Relaxed structures: TaNbO5

The amount of As in TaNbO5 was varied, by putting it in place of one O atom (site 5 of 6) in cells of 28 and 14 atoms. In each cell the atoms and the lattice relaxed.

TaNbO5 (P2/m), relaxed in r2SCAN (VASP) (doubtful):
{"group": "P2/m", "cell": {"a": 5.579, "b": 3.557, "c": 12.164, "beta": 90.02}, "sites": [["Nb", "2n", 0.3499, 0.5, 0.6415], ["O", "1b", 0, 0.5, 0], ["O", "1h", 0.5, 0.5, 0.5], ["O", "2m", 0.2309, 0, 0.617], ["O", "2m", 0.2719, 0, 0.117], ["O", "2n", 0.113, 0.5, 0.7722], ["O", "2n", 0.3872, 0.5, 0.2723], ["Ta", "2n", 0.1515, 0.5, 0.1414]]}

As substituting for O (site 5 of 6) in TaNbO5 (P2/m), 5% As, spin-polarized, relaxed in r2SCAN (VASP):
28
Lattice="-5.4079 3.6033 0.005 5.4082 3.6038 -0.0048 0.017 3.6032 -12.3053" pbc="T T T"
As 1.551 5.398 -11.768
O -1.289 7.095 -11.007
O 4.118 7.313 -11.011
Ta -1.013 9.005 -10.693
Ta -0.725 5.402 -10.394
O 0.32 9.006 -9.41
O -2.367 5.403 -9.19
O 3.091 5.401 -9.082
O 0.264 5.401 -8.879
Nb -3.663 5.402 -7.957
Nb 1.896 5.402 -7.73
O 1.306 3.564 -7.411
O 1.306 7.24 -7.411
O -2.4 5.402 -6.355
O 2.951 5.402 -6.162
O -1.211 3.587 -4.588
Nb -1.878 5.401 -4.589
O -1.21 7.215 -4.588
Nb 3.524 5.401 -4.316
O -3.529 5.402 -3.753
O 1.902 5.401 -3.553
O -0.916 5.401 -2.711
O -0.813 1.798 -2.509
Ta 0.95 1.798 -2.043
Ta 0.652 5.401 -1.818
O -4.026 3.557 -1.73
O 1.383 3.642 -1.732
O 0.012 5.403 -0.018

As substituting for O (site 5 of 6) in TaNbO5 (P2/m), 5% As, spin-polarized, relaxed in PBEsol (VASP):
28
Lattice="-5.4389 3.5965 0.018 5.4394 3.5972 -0.0182 0.0472 3.5972 -12.2629" pbc="T T T"
As 1.58 5.391 -11.708
O -1.285 7.082 -10.987
O 4.155 7.299 -11.004
Ta -1.008 8.989 -10.656
Ta -0.708 5.392 -10.369
O 0.341 8.989 -9.385
O -2.343 5.393 -9.162
O 3.133 5.392 -9.068
O 0.292 5.393 -8.856
Nb -3.66 5.392 -7.946
Nb 1.924 5.392 -7.722
O 1.339 3.558 -7.419
O 1.34 7.227 -7.419
O -2.443 5.392 -6.318
O 2.934 5.392 -6.129
O -1.222 3.577 -4.585
Nb -1.88 5.391 -4.564
O -1.221 7.206 -4.585
Nb 3.555 5.391 -4.3
O -3.505 5.392 -3.683
O 1.955 5.391 -3.489
O -0.86 5.391 -2.748
O -0.792 1.795 -2.515
Ta 0.966 1.795 -2.02
Ta 0.68 5.391 -1.805
O -4.036 3.556 -1.666
O 1.403 3.63 -1.682
O -0.019 5.392 -0.028

As substituting for O (site 5 of 6) in TaNbO5 (P2/m), 10% As, spin-polarized, relaxed in r2SCAN (VASP) (doubtful):
14
Lattice="0 -3.5099 0 -5.5691 0 0.2355 0.5021 0 -12.6993" pbc="T T T"
O -1.614 0 -10.992
Ta -1 -1.755 -10.557
O -5.193 -1.755 -9.134
O -2.391 -1.755 -9.087
Nb -3.662 -1.755 -7.785
O -4.281 0 -7.346
O -2.534 -1.755 -6.232
O -0.786 0 -5.117
Nb -1.405 -1.755 -4.679
O -2.676 -1.755 -3.377
O 0.126 -1.755 -3.329
Ta -4.067 -1.755 -1.907
O -3.453 0 -1.472
As 0 -1.755 0

As substituting for O (site 5 of 6) in TaNbO5 (P2/m), 10% As, spin-polarized, relaxed in PBEsol (VASP):
14
Lattice="0 -3.4893 0 -5.5632 0 0.2231 0.4702 0 -12.77" pbc="T T T"
O -1.613 0 -11.045
Ta -0.981 -1.745 -10.601
O -5.131 -1.745 -9.224
O -2.337 -1.745 -9.117
Nb -3.645 -1.745 -7.844
O -4.281 0 -7.408
O -2.546 -1.745 -6.273
O -0.812 0 -5.139
Nb -1.448 -1.745 -4.702
O -2.756 -1.745 -3.43
O 0.038 -1.745 -3.323
Ta -4.112 -1.745 -1.946
O -3.48 0 -1.502
As 0 -1.745 0
